Relaxed structures: Ba3Ga2Si4

In Ba3Ga2Si4, one Ga atom in 6 was replaced by Cu or Sn. All runs used one cell of 27 atoms, in which the atoms and the lattice relaxed.

Ba3Ga2Si4 (C2/m), relaxed in PBEsol:
{"group": "C2/m", "cell": {"a": 12.358, "b": 4.18, "c": 8.77, "beta": 90.61}, "sites": [["Ba", "2a", 0, 0, 0], ["Ba", "4i", 0.1654, 0.5, 0.6703], ["Ga", "4i", 0.1096, 0.5, 0.2773], ["Si", "4i", 0.0599, 0, 0.3954], ["Si", "4i", 0.2185, 0.5, 0.0495]]}

Ba3Ga2Si4 (C2/m), relaxed in r2SCAN+rVV10:
{"group": "C2/m", "cell": {"a": 12.519, "b": 4.193, "c": 8.83, "beta": 90.31}, "sites": [["Ba", "2a", 0, 0, 0], ["Ba", "4i", 0.166, 0.5, 0.3296], ["Ga", "4i", 0.1083, 0.5, 0.7232], ["Si", "4i", 0.0601, 0, 0.6045], ["Si", "4i", 0.2201, 0.5, 0.9487]]}

Cu substituting for Ga in Ba3Ga2Si4 (C2/m), 1 in 6, relaxed in r2SCAN:
27
Lattice="0.0102 0 -8.8642 6.2771 -6.306 0.0333 -6.2771 -6.306 -0.0333" pbc="T T T"
Si -3.49 -8.374 -8.414
Si 2.736 -6.306 -8.414
Si -3.49 -4.238 -8.414
Ga 1.353 -10.501 -6.421
Ga 1.353 -2.111 -6.421
Ga 1.426 -6.306 -6.343
Ba -2.066 -6.306 -5.953
Ba -2.07 -10.503 -5.941
Ba -2.07 -2.109 -5.941
Si 0.71 -8.422 -5.36
Si -5.519 -6.306 -5.386
Si 0.71 -4.19 -5.36
Si -0.723 -8.327 -3.438
Si 5.537 -6.306 -3.45
Si -0.723 -4.285 -3.438
Ba 2.084 -10.507 -2.91
Ba 2.061 -6.306 -2.907
Ba 2.084 -2.105 -2.91
Ga -1.375 -10.484 -2.51
Cu -1.401 -6.306 -2.491
Ga -1.375 -2.128 -2.51
Si -2.704 -6.306 -0.553
Si 3.534 -8.421 -0.432
Si 3.534 -4.191 -0.432
Ba 0 -8.404 -0.009
Ba -6.269 -6.306 -0.036
Ba 0 -4.207 -0.009

Cu substituting for Ga in Ba3Ga2Si4 (C2/m), 1 in 6, relaxed in PBEsol:
27
Lattice="0.0854 0 -8.7639 6.1662 -6.2653 -0.0204 -6.1662 -6.2653 0.0204" pbc="T T T"
Si -3.364 -8.317 -8.302
Si 2.785 -6.265 -8.326
Si -3.364 -4.214 -8.302
Ga 1.406 -10.433 -6.35
Ga 1.446 -6.265 -6.293
Ga 1.406 -2.097 -6.35
Ba -1.976 -10.436 -5.86
Ba -1.977 -6.265 -5.865
Ba -1.976 -2.095 -5.86
Si 0.744 -8.368 -5.301
Si -5.399 -6.265 -5.295
Si 0.744 -4.163 -5.301
Si 5.465 -6.265 -3.459
Si -0.685 -8.269 -3.391
Si -0.685 -4.262 -3.391
Ba 2.067 -10.448 -2.897
Ba 2.044 -6.265 -2.882
Ba 2.067 -2.083 -2.897
Ga -1.334 -10.414 -2.469
Ga -1.334 -2.116 -2.469
Cu -1.358 -6.265 -2.447
Si 3.469 -8.369 -0.458
Si -2.64 -6.265 -0.518
Si 3.469 -4.162 -0.458
Ba 0.002 -8.35 -0.01
Ba -6.163 -6.265 0.016
Ba 0.002 -4.181 -0.01

Cu substituting for Ga in Ba3Ga2Si4 (C2/m), 1 in 6, relaxed in r2SCAN+rVV10:
27
Lattice="0.023 0 -8.8297 6.2454 -6.2846 0.0241 -6.2454 -6.2846 -0.0241" pbc="T T T"
Si -3.461 -8.345 -8.376
Si 2.745 -6.285 -8.376
Si -3.461 -4.224 -8.376
Ga 1.362 -10.465 -6.394
Ga 1.362 -2.104 -6.394
Ga 1.421 -6.285 -6.325
Ba -2.05 -10.468 -5.915
Ba -2.047 -6.285 -5.925
Ba -2.05 -2.101 -5.915
Si -5.488 -6.285 -5.362
Si 0.713 -8.394 -5.341
Si 0.713 -4.175 -5.341
Si -0.715 -8.299 -3.423
Si 5.51 -6.285 -3.446
Si -0.715 -4.27 -3.423
Ba 2.077 -10.473 -2.903
Ba 2.054 -6.285 -2.896
Ba 2.077 -2.096 -2.903
Ga -1.363 -10.449 -2.497
Cu -1.39 -6.285 -2.479
Ga -1.363 -2.12 -2.497
Si -2.69 -6.285 -0.548
Si 3.514 -8.392 -0.439
Si 3.514 -4.177 -0.439
Ba 0 -8.376 -0.01
Ba -6.237 -6.285 -0.028
Ba 0 -4.193 -0.01

Sn substituting for Ga in Ba3Ga2Si4 (C2/m), 1 in 6, relaxed in r2SCAN:
27
Lattice="-0.036 0 -8.9131 6.3517 -6.3443 0.0666 -6.3517 -6.3443 -0.0666" pbc="T T T"
Ba -0.034 -8.505 -8.854
Ba -0.034 -4.175 -8.854
Ba 6.262 -6.34 -8.805
Si -3.47 -8.466 -8.368
Si -3.47 -4.214 -8.368
Si 2.861 -6.34 -8.333
Ga 1.206 -6.34 -6.512
Ga 1.317 -10.573 -6.423
Ga 1.317 -2.107 -6.423
Ba -2.157 -6.34 -5.983
Ba 4.199 -8.424 -5.942
Ba 4.199 -4.256 -5.942
Si -5.634 -6.34 -5.437
Si 0.811 -8.459 -5.318
Si 0.811 -4.221 -5.318
Si -0.935 -8.562 -3.699
Si -0.935 -4.118 -3.699
Si 5.512 -6.34 -3.493
Ba 2.092 -10.575 -2.905
Ba 2.155 -6.34 -2.917
Ba 2.092 -2.105 -2.905
Ga -1.258 -10.587 -2.369
Ga -1.258 -2.093 -2.369
Sn -1.189 -6.34 -2.307
Si -3.178 -6.34 -0.563
Si 3.413 -8.448 -0.494
Si 3.413 -4.232 -0.494

Sn substituting for Ga in Ba3Ga2Si4 (C2/m), 1 in 6, relaxed in PBEsol:
27
Lattice="0.0635 0 -8.8086 6.2225 -6.311 -0.0046 -6.2225 -6.311 0.0046" pbc="T T T"
Ba 0.056 -8.458 -8.753
Ba 6.234 -6.307 -8.77
Ba 0.056 -4.156 -8.753
Si -3.337 -8.428 -8.252
Si 2.862 -6.307 -8.293
Si -3.337 -4.185 -8.252
Ga 1.383 -10.517 -6.352
Ga 1.288 -6.307 -6.432
Ga 1.383 -2.096 -6.352
Ba 4.188 -8.374 -5.918
Ba -2.039 -6.307 -5.889
Ba 4.188 -4.239 -5.918
Si 0.849 -8.414 -5.273
Si -5.461 -6.307 -5.313
Si 0.849 -4.2 -5.273
Si -0.864 -8.52 -3.64
Si -0.864 -4.094 -3.64
Si 5.461 -6.307 -3.499
Ba 2.076 -10.52 -2.893
Ba 2.132 -6.307 -2.914
Ba 2.076 -2.094 -2.893
Ga -1.235 -10.532 -2.34
Sn -1.166 -6.307 -2.285
Ga -1.235 -2.081 -2.34
Si 3.374 -8.402 -0.505
Si -3.072 -6.307 -0.49
Si 3.374 -4.211 -0.505

Sn substituting for Ga in Ba3Ga2Si4 (C2/m), 1 in 6, relaxed in r2SCAN+rVV10:
27
Lattice="-0.0152 0 -8.8764 6.3133 -6.3249 0.0516 -6.3133 -6.3249 -0.0516" pbc="T T T"
Ba -0.018 -8.479 -8.819
Ba 6.244 -6.321 -8.782
Ba -0.018 -4.162 -8.819
Si -3.438 -8.442 -8.33
Si 2.85 -6.321 -8.314
Si -3.438 -4.199 -8.33
Ga 1.23 -6.321 -6.479
Ga 1.334 -10.541 -6.394
Ga 1.334 -2.1 -6.394
Ba -2.127 -6.321 -5.953
Ba 4.19 -8.397 -5.926
Ba 4.19 -4.244 -5.926
Si -5.591 -6.321 -5.406
Si 0.812 -8.434 -5.306
Si 0.812 -4.208 -5.306
Si -0.913 -8.537 -3.675
Si -0.913 -4.105 -3.675
Si 5.498 -6.321 -3.483
Ba 2.084 -10.541 -2.899
Ba 2.144 -6.321 -2.915
Ba 2.084 -2.1 -2.899
Ga -1.254 -10.556 -2.361
Ga -1.254 -2.086 -2.361
Sn -1.184 -6.321 -2.299
Si 3.399 -8.422 -0.497
Si -3.145 -6.321 -0.544
Si 3.399 -4.219 -0.497
